Relaxed structures: NaBiHf2O6

In NaBiHf2O6, one O atom in 18 (2-fold site) was replaced by N, F or Cl. All runs used one cell of 30 atoms, in which the atoms and the lattice relaxed.

NaBiHf2O6 (C2/m), relaxed in PBEsol:
{"group": "C2/m", "cell": {"a": 11.165, "b": 5.69, "c": 5.626, "beta": 112.84}, "sites": [["Bi", "2a", 0, 0, 0], ["Hf", "4i", 0.233, 0, 0.6154], ["Na", "2d", 0, 0.5, 0.5], ["O", "4i", 0.1754, 0, 0.8885], ["O", "8j", 0.1249, 0.2498, 0.353]]}

NaBiHf2O6 (C2/m), relaxed in HISS:
{"group": "C2/m", "cell": {"a": 11.175, "b": 5.698, "c": 5.639, "beta": 112.72}, "sites": [["Bi", "2a", 0, 0, 0], ["Hf", "4i", 0.233, 0, 0.6154], ["Na", "2d", 0, 0.5, 0.5], ["O", "4i", 0.1719, 0, 0.8817], ["O", "8j", 0.1261, 0.2487, 0.3516]]}

N substituting for O (2-fold site) in NaBiHf2O6 (C2/m), 1 in 18, spin-polarized, relaxed in PBEsol:
30
Lattice="3.3088 -2.8626 5.0621 -2.1549 5.692 5.0532 -7.6235 -2.8657 5.0822" pbc="T T T"
O -2.689 -1.41 3.198
O -2.683 1.414 3.219
O -0.032 -0.113 4.486
Bi -2.229 -0.025 5.007
O -4.583 -0.03 5.283
O -1.555 1.413 6.848
O -1.556 4.264 6.822
Hf -0.134 -2.858 6.919
O -7.044 -1.428 6.914
O -1.601 -1.426 6.903
Hf -5.542 -0.026 6.921
Hf -0.075 2.836 6.909
Hf -6.365 2.83 8.146
Hf -6.363 -2.883 8.179
Hf -0.894 0.01 8.183
Na -2.978 2.852 8.223
O -4.817 -4.29 8.283
Na -2.963 -2.869 8.324
O -4.827 -1.436 8.308
Na -8.413 0.015 8.31
O -4.835 1.396 8.28
O 0.659 1.418 8.277
O -7.65 2.775 9.517
O -2.177 0.044 9.581
Bi -4.396 -0.003 10.079
Bi 1.056 2.842 10.058
N -1.37 2.791 10.167
O -6.737 -0.075 10.358
O -3.713 -1.462 11.895
O -3.765 1.425 11.946

N substituting for O (2-fold site) in NaBiHf2O6 (C2/m), 1 in 18, spin-polarized, relaxed in r2SCAN:
30
Lattice="3.3258 -2.876 5.0692 -2.1437 5.7216 5.0474 -7.6184 -2.8794 5.0603" pbc="T T T"
O -2.673 -1.418 3.197
O -2.67 1.418 3.224
O -0.034 -0.091 4.476
Bi -2.21 -0.025 4.991
O -4.614 -0.035 5.237
O -1.534 4.289 6.829
Hf -0.122 -2.872 6.926
O -7.026 -1.434 6.899
O -1.573 -1.433 6.912
Hf -5.536 -0.022 6.891
O -1.532 1.419 6.857
Hf -0.062 2.852 6.904
Hf -6.343 2.843 8.136
Hf -6.344 -2.89 8.162
Hf -0.869 0.009 8.187
Na -2.964 2.868 8.19
O -4.795 -4.311 8.269
Na -2.948 -2.873 8.311
O -4.805 -1.435 8.293
Na -8.396 0.012 8.292
O -4.808 1.403 8.259
O 0.686 1.43 8.286
O -7.63 2.777 9.507
O -2.164 0.027 9.572
Bi 1.101 2.86 10.046
Bi -4.37 -0.001 10.05
N -1.367 2.819 10.156
O -6.745 -0.077 10.319
O -3.683 -1.463 11.894
O -3.729 1.432 11.954

N substituting for O (2-fold site) in NaBiHf2O6 (C2/m), 1 in 18, spin-polarized, relaxed in HSE06:
30
Lattice="3.3329 -2.8746 5.1321 -2.1739 5.7266 5.1313 -7.6805 -2.8744 5.1553" pbc="T T T"
O -2.724 -1.411 3.283
O -2.725 1.416 3.297
O -0.088 -0.056 4.46
Bi -2.239 -0.011 5.055
N 0.803 -2.891 5.24
O -4.59 -0.036 5.419
O -1.538 4.296 6.932
Hf -0.134 -2.871 7.042
O -7.06 -1.427 6.998
O -1.576 -1.434 6.989
Hf -5.574 -0.015 7.032
O -1.537 1.423 6.952
Hf -0.074 2.859 7.034
Hf -6.423 -2.881 8.283
Hf -0.916 0.007 8.285
Hf -6.417 2.848 8.264
O -4.877 -4.311 8.444
Na -3.012 -2.869 8.396
Na -8.499 0.021 8.377
O -4.89 1.404 8.434
O 0.633 1.436 8.441
Na -2.999 2.872 8.364
O -4.888 -1.426 8.458
O -2.249 0.007 9.625
O -7.758 2.788 9.581
Bi -4.425 -0.003 10.203
Bi 1.083 2.859 10.177
O -6.752 -0.052 10.59
O -3.705 -1.452 12.066
O -3.757 1.435 12.123

N substituting for O (2-fold site) in NaBiHf2O6 (C2/m), 1 in 18, spin-polarized, relaxed in HISS:
30
Lattice="3.3292 -2.8775 5.1068 -2.1551 5.6978 5.0757 -7.6536 -2.8866 5.1126" pbc="T T T"
O -2.703 -1.415 3.267
O -2.705 1.404 3.279
O -0.114 -0.086 4.418
Bi -2.219 -0.027 5.004
O -4.629 -0.087 5.308
O -1.542 -1.435 6.939
Hf -5.554 -0.037 6.949
O -1.513 1.408 6.913
O -1.504 4.281 6.862
Hf -0.125 -2.882 6.996
O -7.027 -1.44 6.963
Hf -0.06 2.835 6.962
Hf -6.39 -2.891 8.231
Hf -0.892 -0.006 8.236
Hf -6.381 2.818 8.193
O -4.856 1.378 8.347
Na -2.972 2.853 8.284
O -4.85 -4.32 8.386
Na -2.97 -2.866 8.385
O -4.851 -1.437 8.392
Na -8.426 0.013 8.387
O 0.657 1.422 8.381
O -2.254 -0.036 9.548
O -7.743 2.699 9.486
Bi -4.393 -0.024 10.104
Bi 1.108 2.835 10.088
N -1.368 2.77 10.267
O -6.762 -0.113 10.45
O -3.665 -1.468 11.962
O -3.722 1.405 12.051

Cl substituting for O (2-fold site) in NaBiHf2O6 (C2/m), 1 in 18, spin-polarized, relaxed in PBEsol:
30
Lattice="3.4718 -2.7511 5.2633 -2.0261 5.5691 5.1595 -7.8805 -2.9871 5.0832" pbc="T T T"
Na -0.808 2.632 2.926
O -2.988 -1.522 3.085
O -0.015 0.789 4.408
Cl 0.324 -2.329 4.892
Bi -2.114 0.33 5.183
O -4.288 -0.311 5.635
O -7.016 -1.629 6.796
Hf -5.525 -0.201 7.039
O -1.265 4.157 7.05
Hf -0.278 -2.852 7.186
O -1.287 1.265 7.261
Hf 0.238 2.725 7.346
Na -3.459 -3.012 7.566
O -1.702 -1.585 7.639
Na -3.182 2.691 7.628
Hf -6.449 2.606 8.213
Hf -6.561 -2.912 8.343
O 0.802 -1.518 8.257
O -4.937 1.23 8.409
O -5.013 -1.591 8.462
O -5.04 -4.395 8.622
Hf -0.717 -0.093 8.658
O 0.881 1.321 8.725
O -7.794 2.463 9.6
O -1.793 0.077 10.225
Bi -4.194 -0.173 10.343
Bi -9.749 2.51 10.277
O -6.251 -0.104 11.146
O -3.597 -1.555 12.114
O -3.757 1.234 12.136

Cl substituting for O (2-fold site) in NaBiHf2O6 (C2/m), 1 in 18, spin-polarized, relaxed in HSE06:
30
Lattice="3.5091 -2.7684 5.3646 -2.0171 5.6068 5.2398 -7.9098 -3.0116 5.1415" pbc="T T T"
Na -0.834 2.63 2.887
O -3.025 -1.558 3.086
O -0.017 0.805 4.357
Cl 0.307 -2.327 5.029
Bi -2.082 0.422 5.244
O -4.253 -0.194 5.722
O -6.98 -1.65 6.818
Hf -5.5 -0.199 7.118
O -1.197 4.192 7.148
Hf -0.272 -2.873 7.331
O -1.243 1.271 7.376
Hf 0.274 2.735 7.525
O -1.692 -1.626 7.801
Na -3.392 -3.083 7.927
Na -3.152 2.7 7.863
Hf -6.457 2.602 8.303
Hf -6.548 -2.916 8.404
O 0.803 -1.531 8.399
O -5.009 -1.604 8.529
O -4.973 1.229 8.515
O -5.07 -4.439 8.784
Hf -0.722 -0.095 8.785
O 0.883 1.321 8.915
O -7.849 2.488 9.659
O -1.837 0.095 10.313
Bi -9.748 2.507 10.423
Bi -4.185 -0.172 10.565
O -6.225 -0.192 11.405
O -3.546 -1.558 12.268
O -3.735 1.221 12.309
